Relaxed structures from a DFT study of As on O's site in ZrO2 (P21/c)

They can include metastable forms and reference structures, such as a clean host or a free molecule. Learned potentials proposed many of the starting structures, and made any amorphous part.

A periodic cell (AsO95Zr48, charge +2, atomic moments summing to 0.7 μB), relaxed in r2SCAN:
144
Lattice="-4.2916 10.4506 -5.2504 -4.2916 -10.4506 -5.2504 -6.8758 0 10.5295" pbc="T T T"
Zr -7.698 0.15 -9.042
O -9.072 1.375 -7.934
O -8.737 -1.336 -7.724
O -6.948 -4.36 -7.045
Zr -10.373 -0.232 -6.72
Zr -8.184 -2.902 -6.337
Zr -8.264 2.592 -6.301
O -6.377 3.382 -6.158
O -6.385 -1.72 -6.123
As -7.129 0.116 -5.805
O -4.543 -9.201 -5.353
O -4.543 -3.959 -5.355
O -4.435 1.279 -5.376
O -4.544 6.49 -5.358
O -9.773 1.299 -5.313
O -9.354 -1.377 -5.077
O -7.348 1.752 -4.467
O -7.359 -3.486 -4.45
O -7.377 6.985 -4.408
Zr -5.587 2.84 -4.156
Zr -5.638 -7.616 -4.145
Zr -10.862 -2.425 -4.1
Zr -5.609 -2.425 -4.124
Zr -5.65 8.044 -4.14
Zr -8.564 -5.01 -3.725
Zr -3.393 -5.005 -3.721
Zr -8.645 0.141 -3.668
Zr -3.358 0.229 -3.715
Zr -3.391 5.443 -3.723
Zr -8.55 5.461 -3.694
O -6.814 4.339 -3.478
O -6.832 -6.091 -3.442
O -11.998 -0.876 -3.392
O -6.845 -0.94 -3.4
O -4.973 1.344 -2.757
O -10.135 -3.882 -2.712
O -4.979 -3.861 -2.725
O -10.168 1.345 -2.694
O -4.986 6.568 -2.725
O -4.537 -6.505 -2.51
O -9.674 -1.345 -2.466
O -4.482 -1.338 -2.519
O -9.637 3.875 -2.503
O -4.483 3.878 -2.517
O -2.666 -4.386 -1.778
O -7.818 -4.327 -1.808
O -7.8 0.873 -1.821
O -2.646 0.862 -1.802
O -7.799 6.083 -1.802
O -12.984 0.857 -1.741
Zr -6.129 -5.396 -1.517
Zr -11.246 -0.21 -1.472
Zr -6.063 -0.22 -1.515
Zr -6.077 4.977 -1.523
Zr -8.993 -2.813 -1.063
Zr -3.829 -2.823 -1.09
Zr -8.982 2.393 -1.096
Zr -3.824 2.39 -1.093
Zr -9.004 7.609 -1.089
O -7.248 -6.958 -0.797
O -2.086 -1.755 -0.813
O -7.255 -1.729 -0.789
O -7.242 3.473 -0.814
O -2.084 3.469 -0.808
O -7.296 8.71 -0.81
O -12.428 -1.732 -0.75
O -5.404 -3.955 -0.097
O -10.571 -3.938 -0.077
O -10.546 1.272 -0.085
O -5.386 1.262 -0.104
O -5.428 6.444 -0.098
O -10.578 6.475 -0.088
O -10.057 -6.479 0.135
O -4.939 -6.477 0.128
O -10.082 -1.261 0.132
O -4.906 -1.271 0.121
O -10.07 3.943 0.131
O -4.907 3.94 0.116
O -8.228 -3.481 0.847
O -8.197 1.747 0.82
O -3.051 1.729 0.831
O -8.268 6.94 0.824
O -8.262 -8.7 0.86
O -13.399 -3.458 0.875
O -13.401 1.736 0.942
Zr -6.541 -7.634 1.146
Zr -11.653 -2.404 1.131
Zr -6.483 -2.399 1.117
Zr -11.653 2.827 1.124
Zr -6.472 2.837 1.117
Zr -9.414 -5.007 1.549
Zr -9.33 0.22 1.485
Zr -4.249 0.214 1.541
Zr -9.42 5.416 1.546
O -7.686 -6.092 1.838
O -7.629 -0.849 1.811
O -2.477 -0.844 1.831
O -7.672 4.347 1.829
O -12.823 4.375 1.817
O -12.778 -0.784 1.926
O -5.842 -3.888 2.535
O -10.936 1.327 2.52
O -5.817 1.347 2.532
O -10.992 6.546 2.545
O -10.998 -3.902 2.551
O -10.364 -1.436 2.704
O -10.503 -6.58 2.779
O -5.336 -1.348 2.754
O -10.507 3.863 2.758
O -5.338 3.887 2.752
O -10.507 9.088 2.774
O -8.658 -4.405 3.484
O -8.677 0.828 3.477
O -3.482 0.888 3.458
O -8.654 6.091 3.473
Zr -11.686 -0.223 3.706
Zr -12.085 5.004 3.742
Zr -6.905 5.021 3.743
Zr -6.914 -5.467 3.756
Zr -12.08 -5.448 3.758
Zr -6.91 -0.226 3.757
Zr -9.854 -8.054 4.192
Zr -9.785 -2.897 4.186
Zr -9.77 2.432 4.175
Zr -4.691 2.397 4.168
Zr -9.844 7.596 4.172
O -8.08 -1.771 4.449
O -8.107 -7.001 4.468
O -8.071 3.488 4.46
O -6.268 1.268 5.158
O -10.935 -6.5 5.409
O -10.883 -1.288 5.375
O -5.779 -1.273 5.393
O -10.943 3.964 5.377
O -10.933 9.176 5.396
O -9.086 -3.485 6.117
O -9.059 1.767 6.116
Zr -7.339 -2.408 6.382
Zr -7.329 2.836 6.394
Zr -5.137 0.211 6.809
O -8.524 -0.871 7.079
O -8.534 4.367 7.083
O -6.701 1.34 7.8
Zr -7.791 -0.226 8.997

A periodic cell (AsO95Zr48, charge +5), relaxed in r2SCAN:
144
Lattice="-4.2916 10.4506 -5.2504 -4.2916 -10.4506 -5.2504 -6.8758 0 10.5295" pbc="T T T"
Zr -7.806 0.063 -9.09
O -9.137 1.287 -7.914
O -8.759 -1.338 -7.797
O -6.916 -4.311 -7.072
Zr -10.398 -0.235 -6.785
Zr -8.125 -2.821 -6.35
Zr -8.42 2.47 -6.188
O -6.337 3.438 -6.144
O -6.428 -1.594 -6.022
O -4.504 -9.191 -5.375
O -4.534 -3.954 -5.36
O -4.503 6.502 -5.373
O -4.519 1.223 -5.348
O -9.808 1.255 -5.304
O -9.21 -1.262 -5.158
O -7.299 1.563 -4.697
O -7.345 -3.485 -4.47
O -7.344 6.921 -4.476
Zr -5.652 -7.616 -4.155
Zr -5.61 2.79 -4.151
Zr -5.675 8.024 -4.162
Zr -10.772 -2.377 -4.141
Zr -5.648 -2.388 -4.136
Zr -8.549 -4.991 -3.747
Zr -3.461 -4.99 -3.742
Zr -8.55 0.175 -3.724
Zr -3.37 0.227 -3.727
Zr -8.532 5.441 -3.711
Zr -3.371 5.465 -3.717
O -6.804 -6.079 -3.453
O -6.848 4.26 -3.485
O -11.981 -0.854 -3.407
O -6.833 -0.917 -3.401
O -4.948 -3.888 -2.752
O -10.114 -3.861 -2.736
O -10.099 1.35 -2.712
O -4.961 1.35 -2.75
O -4.968 6.573 -2.748
O -4.507 -6.58 -2.498
O -9.64 -1.319 -2.515
O -4.476 -1.348 -2.526
O -9.654 3.892 -2.543
O -4.474 3.889 -2.542
O -2.588 -4.395 -1.872
O -7.705 0.946 -1.917
O -7.794 -4.315 -1.827
O -2.632 0.882 -1.834
O -12.929 0.956 -1.762
O -7.773 6.106 -1.834
Zr -6.127 -5.412 -1.531
Zr -11.226 -0.188 -1.538
Zr -6.023 -0.224 -1.528
Zr -6.03 5.023 -1.542
Zr -8.864 2.423 -1.185
Zr -8.978 -2.801 -1.099
Zr -3.803 -2.843 -1.126
Zr -3.819 2.407 -1.108
Zr -8.963 7.648 -1.11
O -7.234 -6.982 -0.812
O -2.088 -1.764 -0.844
O -7.266 -1.677 -0.792
O -7.187 3.501 -0.839
O -2.07 3.487 -0.811
O -7.243 8.718 -0.813
O -12.451 -1.636 -0.734
O -5.387 -3.961 -0.127
O -10.575 -3.898 -0.096
O -10.51 1.308 -0.076
O -5.374 1.27 -0.109
O -10.532 6.537 -0.118
O -5.393 6.508 -0.122
O -9.919 4.057 0.011
O -10.071 -6.458 0.112
O -4.968 -6.495 0.141
O -4.886 -1.289 0.102
O -10.088 -1.246 0.107
O -4.888 3.969 0.1
O -8.294 -8.686 0.839
O -8.209 -3.469 0.798
O -3.042 1.727 0.812
O -8.194 1.751 0.762
Zr -11.342 2.924 0.839
O -8.209 7.024 0.813
O -13.387 -3.418 0.854
O -13.354 1.752 0.916
Zr -11.67 -2.351 1.121
Zr -6.451 -2.415 1.065
Zr -6.459 2.854 1.099
Zr -6.596 -7.621 1.167
Zr -9.248 0.151 1.448
Zr -9.429 -4.956 1.513
Zr -4.27 0.224 1.519
Zr -9.325 5.503 1.53
O -7.707 -6.068 1.82
O -7.623 -0.854 1.794
O -2.519 -0.876 1.799
O -7.639 4.379 1.807
O -12.893 -0.746 1.981
O -12.928 3.973 1.969
O -5.807 -3.865 2.501
O -10.982 -3.83 2.537
O -5.858 1.354 2.519
O -10.983 6.564 2.521
O -10.498 -1.288 2.736
O -5.368 -1.323 2.748
O -11.552 1.677 2.706
As -13.243 2.36 2.699
O -10.45 3.944 2.655
O -5.323 3.898 2.735
O -10.496 9.11 2.739
O -10.492 -6.544 2.765
O -8.623 -4.305 3.401
O -8.869 0.884 3.356
O -3.506 0.886 3.431
O -8.621 6.148 3.448
Zr -12.084 -5.427 3.749
Zr -6.882 -5.349 3.666
Zr -6.884 5.04 3.729
Zr -11.923 -0.326 3.843
Zr -6.928 -0.197 3.751
Zr -11.981 5.106 3.762
Zr -9.871 -8.011 4.143
Zr -4.702 2.407 4.14
Zr -9.801 -2.869 4.173
Zr -9.809 2.485 4.216
Zr -9.806 7.643 4.15
O -8.131 -1.699 4.449
O -8.107 3.522 4.444
O -8.092 -6.861 4.494
O -6.307 1.288 5.13
O -10.971 9.158 5.344
O -10.913 -6.499 5.403
O -10.888 -1.322 5.391
O -5.788 -1.236 5.355
O -10.96 3.963 5.366
O -9.012 -3.623 6.045
O -9.078 1.772 6.07
Zr -7.335 -2.395 6.344
Zr -7.333 2.858 6.369
Zr -5.141 0.223 6.793
O -8.537 -0.886 7.063
O -8.527 4.38 7.076
O -6.691 1.367 7.785
Zr -7.808 -0.221 8.957

A periodic cell (AsO95Zr48, charge +4, atomic moments summing to 0.7 μB), relaxed in r2SCAN:
144
Lattice="-4.2916 10.4506 -5.2504 -4.2916 -10.4506 -5.2504 -6.8758 0 10.5295" pbc="T T T"
Zr -7.648 0.209 -9.174
O -8.938 1.36 -7.917
O -8.453 -1.142 -7.494
O -6.925 -4.373 -7.049
Zr -10.467 -0.202 -6.709
Zr -8.181 -3.04 -6.288
As -7.451 -0.24 -6.256
Zr -8.223 2.599 -6.243
O -6.345 3.316 -6.181
O -6.389 -1.646 -6.069
O -4.518 -9.183 -5.39
O -4.529 1.236 -5.388
O -4.54 6.474 -5.369
O -4.549 -3.949 -5.348
O -9.731 1.271 -5.329
O -9.198 -1.324 -5.088
O -7.332 -3.513 -4.445
O -7.411 1.819 -4.378
Zr -5.705 7.979 -4.252
Zr -5.61 -7.609 -4.145
Zr -10.822 -2.403 -4.079
Zr -5.583 -2.415 -4.089
Zr -5.618 2.815 -4.149
Zr -8.56 -5.041 -3.693
Zr -3.38 -5.019 -3.716
Zr -3.37 0.23 -3.727
Zr -3.382 5.43 -3.741
Zr -8.57 5.451 -3.688
Zr -8.583 0.236 -3.629
O -6.803 -0.847 -3.491
O -6.792 4.391 -3.501
O -6.826 -6.113 -3.434
O -11.97 -0.864 -3.403
O -10.121 -3.868 -2.707
O -4.98 -3.865 -2.721
O -10.146 1.365 -2.692
O -4.961 1.359 -2.745
O -4.961 6.666 -2.726
O -4.527 -6.517 -2.494
O -9.648 -1.322 -2.477
O -4.486 -1.344 -2.529
O -9.629 3.892 -2.511
O -4.484 3.903 -2.518
O -2.668 -4.415 -1.768
O -7.813 -4.343 -1.803
O -12.974 0.862 -1.757
O -7.798 0.86 -1.772
O -2.642 0.866 -1.816
O -7.791 6.104 -1.807
Zr -6.123 -5.417 -1.512
Zr -11.229 -0.2 -1.479
Zr -6.044 -0.202 -1.518
Zr -6.098 4.965 -1.537
Zr -8.972 -2.8 -1.075
Zr -3.857 -2.845 -1.12
Zr -8.984 2.417 -1.091
Zr -3.804 2.408 -1.095
Zr -8.993 7.618 -1.078
O -2.098 -1.777 -0.866
O -7.245 -6.98 -0.801
O -7.211 -1.744 -0.831
O -7.227 3.468 -0.829
O -2.064 3.482 -0.798
O -7.233 8.702 -0.777
O -12.43 -1.71 -0.749
O -5.413 -3.964 -0.096
O -10.559 -3.931 -0.083
O -10.527 1.282 -0.09
O -5.358 1.26 -0.101
O -5.424 6.432 -0.084
O -10.545 6.489 -0.084
O -10.063 -6.479 0.127
O -4.942 -6.478 0.127
O -10.069 -1.256 0.122
O -4.876 -1.27 0.112
O -4.897 3.935 0.118
O -10.044 3.961 0.12
O -8.251 -8.711 0.846
O -8.222 -3.458 0.843
O -3.115 -3.467 0.809
O -3.006 1.703 0.828
O -8.195 1.774 0.827
O -8.232 6.974 0.847
O -13.391 -3.457 0.868
O -13.348 1.744 0.881
Zr -6.552 -7.626 1.143
Zr -11.635 -2.417 1.108
Zr -6.468 -2.397 1.108
Zr -11.61 2.848 1.104
Zr -6.463 2.838 1.118
Zr -9.403 -4.995 1.535
Zr -9.304 0.228 1.473
Zr -4.236 0.214 1.516
Zr -9.394 5.435 1.547
O -7.672 -6.081 1.82
O -7.597 -0.83 1.79
O -12.81 4.366 1.807
O -7.648 4.367 1.818
O -2.343 -0.85 1.857
O -12.76 -0.787 1.93
O -10.983 -3.884 2.549
O -5.836 -3.871 2.541
O -10.933 1.332 2.515
O -5.794 1.347 2.516
O -10.984 6.549 2.546
O -10.342 -1.41 2.711
O -10.486 3.869 2.746
O -10.494 -6.569 2.757
O -5.293 -1.339 2.75
O -5.336 3.892 2.755
O -10.505 9.094 2.771
O -3.496 0.89 3.449
O -8.655 -4.407 3.477
O -8.685 0.817 3.479
O -8.649 6.097 3.477
Zr -6.903 -5.442 3.748
Zr -11.647 -0.229 3.662
Zr -6.903 -0.223 3.748
Zr -12.071 4.991 3.725
Zr -6.911 5.028 3.744
Zr -12.044 -5.447 3.756
Zr -9.824 -8.027 4.148
Zr -9.768 -2.898 4.197
Zr -9.787 2.432 4.174
Zr -4.715 2.418 4.173
Zr -9.834 7.601 4.168
O -8.076 -6.987 4.447
O -8.06 -1.78 4.439
O -8.077 3.477 4.44
O -6.271 1.271 5.148
O -10.91 -6.499 5.401
O -10.891 -1.303 5.36
O -5.762 -1.268 5.386
O -10.949 3.952 5.371
O -10.956 9.162 5.411
O -9.08 -3.487 6.121
O -9.1 1.777 6.101
Zr -7.332 -2.404 6.381
Zr -7.343 2.832 6.377
Zr -5.133 0.209 6.803
O -8.521 -0.855 7.057
O -8.53 4.368 7.075
O -6.697 1.346 7.779
Zr -7.797 -0.216 8.969

A periodic cell (AsO47Zr24, charge +1), relaxed in r2SCAN:
72
Lattice="6.0144 -5.2253 -5.2696 6.0144 5.2253 -5.2696 3.4302 0 10.5104" pbc="T T T"
O 8.503 0.834 -7.061
Zr 10.214 -0.264 -6.776
Zr 7.316 -2.852 -6.353
Zr 7.344 2.372 -6.384
O 9.066 -1.803 -6.077
O 10.769 1.247 -5.321
O 11.442 -1.256 -5.192
O 6.222 3.931 -5.186
O 6.276 -1.321 -5.108
O 8.155 -3.667 -4.48
O 7.999 1.838 -4.402
Zr 9.884 -2.408 -4.189
Zr 9.735 2.843 -4.102
Zr 12.045 0.203 -3.757
Zr 6.924 0.204 -3.74
O 8.751 -0.689 -3.59
O 5.332 -3.937 -2.68
O 10.486 1.345 -2.726
O 5.334 1.359 -2.749
O 11.008 -1.353 -2.534
O 5.722 -1.293 -2.5
O 5.833 3.89 -2.534
As 8.266 -3.141 -2.276
O 12.84 0.884 -1.871
O 7.671 0.844 -1.812
O 2.479 0.883 -1.842
Zr 9.424 -0.21 -1.576
Zr 14.531 -0.246 -1.578
Zr 4.19 -0.154 -1.52
Zr 6.507 2.396 -1.133
Zr 6.15 -2.731 -1.013
O 8.127 -1.768 -0.787
O 3.057 -1.745 -0.796
O 8.212 3.569 -0.814
O 4.95 1.302 -0.155
O 10.077 1.239 -0.14
O 10.491 -1.314 0.084
O 5.303 -1.224 0.162
O 7.213 -3.577 0.688
O 7.299 1.717 0.758
O 12.403 1.689 0.811
Zr 8.965 -2.454 1.105
Zr 8.987 2.827 1.092
Zr 0.764 0.119 1.461
Zr 6.151 0.215 1.49
Zr 11.19 0.175 1.503
O 7.802 -0.965 1.833
O 12.931 -0.91 1.809
O 7.767 4.311 1.812
O 2.557 -0.841 1.919
O 4.701 1.285 2.45
O 9.6 -3.91 2.505
O 9.638 1.315 2.485
O 4.983 -1.379 2.745
O 10.138 -1.386 2.737
O 10.107 3.862 2.729
O 6.896 0.859 3.44
Zr 3.514 -0.284 3.739
Zr 8.569 -0.252 3.74
Zr 5.655 2.364 4.123
Zr 5.647 -2.866 4.165
O 7.339 3.478 4.439
O 7.371 -1.757 4.474
O 4.076 1.231 5.144
O 9.208 1.232 5.129
O 9.177 -3.984 5.152
O 4.57 -1.313 5.383
O 6.378 1.71 6.055
Zr 8.082 2.788 6.347
Zr 8.081 -2.394 6.379
Zr 5.18 0.199 6.774
O 6.882 -0.891 7.076

A periodic cell (AsO95Zr48, charge +1), relaxed in r2SCAN:
144
Lattice="-4.2916 10.4506 -5.2504 -4.2916 -10.4506 -5.2504 -6.8758 0 10.5295" pbc="T T T"
Zr -7.788 0.132 -9.058
O -9.241 1.312 -7.937
O -8.753 -1.327 -7.768
As -6.309 2.1 -7.518
O -6.916 -4.328 -7.066
Zr -10.382 -0.235 -6.759
Zr -8.088 -2.812 -6.349
Zr -8.439 2.514 -6.261
O -6.402 -1.609 -6.043
O -6.444 3.463 -6.034
O -4.541 -9.187 -5.355
O -4.529 -3.955 -5.364
O -4.486 1.265 -5.371
O -4.53 6.495 -5.386
O -9.809 1.251 -5.309
O -9.202 -1.259 -5.139
O -7.37 1.67 -4.551
O -7.34 -3.461 -4.452
O -7.366 6.972 -4.431
Zr -5.653 8.031 -4.159
Zr -5.644 -7.587 -4.135
Zr -10.782 -2.378 -4.136
Zr -5.616 -2.362 -4.143
Zr -5.633 2.816 -4.132
Zr -8.556 -4.973 -3.74
Zr -3.368 -4.989 -3.731
Zr -8.549 0.221 -3.718
Zr -3.373 0.241 -3.733
Zr -3.387 5.441 -3.741
Zr -8.547 5.468 -3.69
O -6.843 -6.063 -3.454
O -6.821 -0.884 -3.41
O -11.958 -0.85 -3.434
O -6.831 4.323 -3.44
O -4.959 6.579 -2.751
O -10.128 -3.854 -2.728
O -4.97 -3.838 -2.73
O -10.11 1.365 -2.723
O -4.964 1.355 -2.746
O -4.585 -6.499 -2.495
O -9.64 -1.321 -2.496
O -4.471 -1.315 -2.514
O -9.649 3.901 -2.486
O -4.476 3.891 -2.519
O -2.653 -4.392 -1.783
O -7.819 -4.307 -1.814
O -12.937 0.893 -1.811
O -7.758 0.915 -1.84
O -2.636 0.888 -1.81
O -7.777 6.108 -1.8
Zr -6.121 -5.365 -1.52
Zr -11.209 -0.186 -1.508
Zr -6.053 -0.21 -1.517
Zr -6.042 5.018 -1.521
Zr -8.993 -2.79 -1.075
Zr -3.827 -2.82 -1.115
Zr -8.948 2.418 -1.106
Zr -3.814 2.41 -1.098
Zr -8.979 7.62 -1.082
O -7.22 -6.969 -0.816
O -2.083 -1.755 -0.841
O -12.415 -1.694 -0.769
O -7.257 -1.705 -0.786
O -7.216 3.509 -0.81
O -2.072 3.496 -0.805
O -7.242 8.697 -0.811
O -10.565 -3.922 -0.088
O -5.398 -3.928 -0.104
O -10.501 1.293 -0.133
O -5.372 1.282 -0.113
O -10.553 6.505 -0.082
O -5.382 6.515 -0.119
O -10.052 -6.462 0.132
O -10.079 -1.251 0.127
O -4.902 -1.261 0.113
O -10.019 3.983 0.122
O -4.895 3.977 0.111
O -4.98 -6.435 0.176
O -8.257 -8.669 0.849
O -13.39 -3.455 0.846
O -8.221 -3.469 0.838
O -13.303 1.572 0.794
O -8.161 1.745 0.798
O -3.054 1.751 0.829
O -8.215 6.979 0.838
Zr -11.66 -2.369 1.128
Zr -6.469 -2.394 1.116
Zr -11.575 2.832 1.103
Zr -6.462 2.852 1.11
Zr -6.56 -7.599 1.174
Zr -9.419 -4.975 1.547
Zr -9.303 0.214 1.494
Zr -4.248 0.224 1.526
Zr -9.386 5.449 1.54
O -12.711 4.556 1.7
O -7.695 -6.064 1.845
O -7.606 -0.875 1.84
O -2.497 -0.864 1.801
O -7.649 4.369 1.823
O -12.879 -0.85 1.924
O -10.989 -3.865 2.536
O -5.83 -3.877 2.539
O -10.732 1.299 2.465
O -5.802 1.36 2.518
O -10.962 6.588 2.544
O -10.455 -1.361 2.742
O -5.294 -1.347 2.748
O -5.326 3.905 2.749
O -10.495 -6.561 2.773
O -10.452 3.894 2.757
O -10.493 9.119 2.758
O -8.664 -4.366 3.493
O -8.564 0.871 3.483
O -3.504 0.871 3.459
O -8.637 6.111 3.468
Zr -11.926 -0.264 3.744
Zr -12.04 5.041 3.706
Zr -6.899 5.029 3.742
Zr -12.065 -5.429 3.757
Zr -6.921 -5.435 3.77
Zr -6.875 -0.216 3.756
Zr -9.772 2.391 4.148
Zr -9.833 -8.054 4.171
Zr -9.805 -2.834 4.185
Zr -4.68 2.413 4.154
Zr -9.817 7.622 4.156
O -8.07 -1.753 4.446
O -8.087 -6.993 4.454
O -8.078 3.504 4.454
O -6.245 1.283 5.16
O -10.902 -6.512 5.424
O -10.891 -1.27 5.394
O -5.754 -1.263 5.385
O -10.974 3.951 5.373
O -10.949 9.172 5.361
O -9.116 -3.402 6.129
O -9.065 1.771 6.097
Zr -7.341 -2.383 6.371
Zr -7.333 2.848 6.376
Zr -5.118 0.227 6.793
O -8.51 -0.833 7.065
O -8.528 4.373 7.079
O -6.689 1.359 7.795
Zr -7.795 -0.212 8.974

A periodic cell (AsO47Zr24, charge +1), relaxed in r2SCAN:
72
Lattice="6.0144 -5.2253 -5.2696 6.0144 5.2253 -5.2696 3.4302 0 10.5104" pbc="T T T"
O 8.547 0.887 -7.084
Zr 10.269 -0.17 -6.729
Zr 7.316 -2.779 -6.394
Zr 7.358 2.401 -6.378
O 9.051 -1.714 -6.103
O 10.728 1.378 -5.357
O 6.251 -1.247 -5.17
O 11.291 -1.317 -5.123
O 6.218 3.954 -5.138
O 8.054 -3.442 -4.429
O 8.02 1.831 -4.401
Zr 9.794 -2.391 -4.165
Zr 9.783 2.84 -4.128
Zr 12.072 0.191 -3.817
Zr 6.905 0.24 -3.745
O 8.644 -0.813 -3.508
O 5.408 -3.77 -2.801
O 10.464 1.306 -2.742
O 5.37 1.545 -2.742
O 5.749 -1.208 -2.552
O 10.956 -1.364 -2.55
O 6.207 4.191 -2.231
O 12.829 0.821 -1.889
O 7.586 0.738 -1.765
O 2.478 0.923 -1.833
Zr 9.398 -0.234 -1.555
Zr 14.555 -0.226 -1.605
Zr 4.182 -0.132 -1.527
Zr 6.308 -2.623 -1.103
Zr 11.675 2.306 -1.146
Zr 6.582 2.373 -1.082
As 7.243 -4.994 -1.005
O 8.233 -1.868 -0.959
O 8.532 3.125 -0.98
O 3.029 -1.675 -0.807
O 10.14 1.175 -0.096
O 4.919 1.287 -0.121
O 10.555 -1.315 0.078
O 5.334 -1.209 0.096
O 7.156 -3.343 0.832
O 12.441 1.701 0.778
O 7.241 1.79 0.826
Zr 8.954 -2.406 1.047
Zr 9.035 2.784 1.061
Zr 0.884 0.241 1.402
Zr 6.081 0.238 1.487
Zr 11.259 0.181 1.509
O 7.843 -0.799 1.705
O 7.827 4.324 1.745
O 13.116 -0.855 1.831
O 2.677 -0.743 1.829
O 9.599 -3.871 2.46
O 4.479 1.312 2.508
O 9.678 1.333 2.483
O 5.081 -1.43 2.67
O 10.132 -1.34 2.694
O 10.14 3.883 2.72
O 6.784 0.837 3.43
Zr 3.656 -0.321 3.72
Zr 8.537 -0.216 3.676
Zr 5.594 2.399 4.102
O 7.387 -1.777 4.363
O 7.34 3.462 4.362
O 9.195 -3.956 5.069
O 4.036 1.22 5.115
O 9.182 1.263 5.096
O 4.644 -1.303 5.362
O 6.336 1.752 6.032
Zr 8.037 2.776 6.243
Zr 8.091 -2.344 6.312
Zr 5.165 0.218 6.772
O 6.91 -0.823 7.038

A periodic cell (AsO47Zr24, charge +3), relaxed in r2SCAN:
72
Lattice="6.0144 -5.2253 -5.2696 6.0144 5.2253 -5.2696 3.4302 0 10.5104" pbc="T T T"
O 8.584 0.931 -7.106
Zr 10.245 -0.213 -6.761
Zr 7.312 -2.799 -6.39
Zr 7.349 2.399 -6.388
O 9.018 -1.709 -6.076
O 10.878 1.358 -5.345
O 6.248 -1.263 -5.156
O 6.255 3.958 -5.194
O 11.257 -1.376 -5.112
O 8.059 -3.514 -4.43
O 8.063 1.789 -4.448
Zr 9.788 2.825 -4.16
Zr 9.74 -2.391 -4.145
Zr 6.895 0.256 -3.769
Zr 11.962 0.14 -3.73
O 8.603 -0.845 -3.446
O 5.306 1.385 -2.754
O 5.562 -3.839 -2.708
O 10.443 1.331 -2.736
O 5.768 -1.249 -2.551
O 10.931 -1.327 -2.509
O 5.91 3.925 -2.492
O 12.866 0.929 -1.973
O 2.483 0.915 -1.847
O 7.657 0.937 -1.835
Zr 4.153 -0.164 -1.553
Zr 14.553 -0.199 -1.617
Zr 9.368 -0.184 -1.537
Zr 6.336 -2.561 -1.112
Zr 6.385 2.338 -1.121
O 8.19 -1.795 -0.888
As 7.314 -5.109 -0.813
O 3.035 -1.686 -0.776
O 8.201 3.734 -0.785
O 4.903 1.251 -0.133
O 10.073 1.288 -0.125
O 10.534 -1.262 0.091
O 5.386 -1.24 0.079
O 7.436 -3.756 0.583
O 7.311 1.739 0.711
O 12.461 1.67 0.744
Zr 9.043 -2.394 1.054
Zr 9.037 2.824 1.123
Zr 0.883 0.159 1.396
Zr 11.237 0.215 1.513
Zr 6.157 0.26 1.455
O 7.793 -0.943 1.751
O 12.988 -0.863 1.842
O 7.724 4.259 1.805
O 2.665 -0.792 1.897
O 9.631 -3.872 2.445
O 4.535 1.345 2.469
O 9.658 1.343 2.491
O 5.098 -1.413 2.651
O 10.126 -1.329 2.713
O 10.112 3.894 2.695
O 6.829 0.889 3.377
Zr 3.781 -0.218 3.629
Zr 8.549 -0.225 3.709
Zr 5.677 -2.888 4.14
Zr 5.682 2.446 4.127
O 7.363 -1.723 4.439
O 7.343 3.559 4.453
O 9.181 -3.961 5.092
O 4.126 1.265 5.082
O 9.197 1.277 5.104
O 4.586 -1.293 5.321
O 6.403 1.752 6.036
Zr 8.114 -2.384 6.322
Zr 8.098 2.844 6.333
Zr 5.214 0.234 6.747
O 6.886 -0.902 7.064

A periodic cell (AsO47Zr24, charge +2, atomic moments summing to 0.7 μB), relaxed in r2SCAN:
72
Lattice="6.0144 -5.2253 -5.2696 6.0144 5.2253 -5.2696 3.4302 0 10.5104" pbc="T T T"
O 8.535 0.88 -7.083
Zr 10.222 -0.203 -6.73
Zr 7.302 -2.799 -6.391
Zr 7.34 2.391 -6.375
As 13.296 0.056 -6.198
O 9.03 -1.737 -6.095
O 10.785 1.332 -5.366
O 6.247 -1.262 -5.156
O 11.264 -1.343 -5.112
O 6.224 3.941 -5.142
O 8.044 -3.468 -4.417
O 8.029 1.81 -4.412
Zr 9.764 -2.393 -4.149
Zr 9.786 2.818 -4.149
Zr 12.038 0.18 -3.788
Zr 6.894 0.235 -3.744
O 8.63 -0.816 -3.492
O 5.497 -3.799 -2.751
O 10.451 1.318 -2.739
O 5.334 1.502 -2.742
O 10.945 -1.354 -2.537
O 5.76 -1.229 -2.534
O 6.152 4.143 -2.243
O 12.816 0.813 -1.879
O 7.608 0.802 -1.771
O 2.466 0.898 -1.83
Zr 14.551 -0.22 -1.6
Zr 4.164 -0.168 -1.535
Zr 9.391 -0.218 -1.549
Zr 6.345 -2.634 -1.081
Zr 6.469 2.326 -1.077
O 8.242 -1.875 -0.961
O 8.326 3.386 -0.919
O 3.03 -1.707 -0.807
O 10.087 1.239 -0.112
O 4.895 1.253 -0.114
O 10.549 -1.284 0.081
O 5.354 -1.241 0.083
O 7.176 -3.38 0.812
O 12.436 1.693 0.787
O 7.249 1.77 0.807
Zr 8.965 -2.413 1.054
Zr 9.024 2.8 1.091
Zr 0.891 0.2 1.403
Zr 6.106 0.228 1.477
Zr 11.235 0.19 1.51
O 7.843 -0.82 1.712
O 7.808 4.331 1.749
O 13.095 -0.855 1.831
O 2.695 -0.759 1.831
O 9.595 -3.883 2.461
O 4.491 1.325 2.498
O 9.66 1.333 2.491
O 5.088 -1.434 2.665
O 10.127 -1.348 2.704
O 10.125 3.876 2.713
O 6.767 0.82 3.433
Zr 3.727 -0.268 3.671
Zr 8.533 -0.228 3.692
Zr 5.673 -2.915 4.136
Zr 5.61 2.417 4.108
O 7.391 -1.787 4.387
O 7.352 3.456 4.367
O 9.184 -3.972 5.088
O 4.055 1.235 5.112
O 9.177 1.254 5.106
O 4.61 -1.306 5.339
O 6.335 1.755 6.039
Zr 8.108 -2.37 6.332
Zr 8.034 2.776 6.257
Zr 5.172 0.211 6.769
O 6.906 -0.85 7.037
